Mg3CdO4 (C2/m)

This crystal was derived from Mg3ZnO4 (C2/m; itself made from MgO by substitution) by replacing Zn by Cd.

How was it computed?
We optimised the atoms and lattice with plane-wave PBE in VASP, keeping the symmetry. For comparison we relaxed it with the machine-learned potential MACE-MPA-0.

Computing times, on virtual CPUs of a shared server
Method | k-points | One run
PBE (VASP) | 12×12×7 | 2.5 min on 4 CPUs
MACE-MPA-0 | n/a | under 1 s on 1 CPU
One run is the wall time to compute the 8-atom cell from scratch, at fixed geometry with those k-points, plus any analysis of its bands, orbitals and charges, which differs between methods.

Where are the atoms?
data_Mg3CdO4
_symmetry_space_group_name_H-M 'C2/m'
_symmetry_Int_Tables_number 12
_cell_length_a 10.341
_cell_length_b 3.097
_cell_length_c 5.42
_cell_angle_alpha 90
_cell_angle_beta 100.13
_cell_angle_gamma 90
loop_
_atom_site_label
_atom_site_fract_x
_atom_site_fract_y
_atom_site_fract_z
O1 0.1275 0 0.392
O2 0.361 0 0.14
Mg1 0 0.5 0.5
Mg2 0.2512 0 0.7467
Cd1 0 0 0

Mg has 6 O at 2.09 to 2.23 Å; Cd has 6 O at 2.30 to 2.33 Å.

What is known of its stability?
At 0 K, MACE-MPA-0 finds no imaginary vibration in a supercell of 64 atoms.

What does the calculation predict?
Property | PBE | MACE-MPA-0
Band gap (eV) | 2.24 | n/a
Formation energy (eV/atom) | −2.239 | −2.356
Volume per atom (Å³) | 10.68 | 10.68
Bulk modulus (GPa) | n/a | 138

In PBE the gap is indirect; the valence edge is mainly O p; the conduction edge is mainly O s, Cd s and Mg s.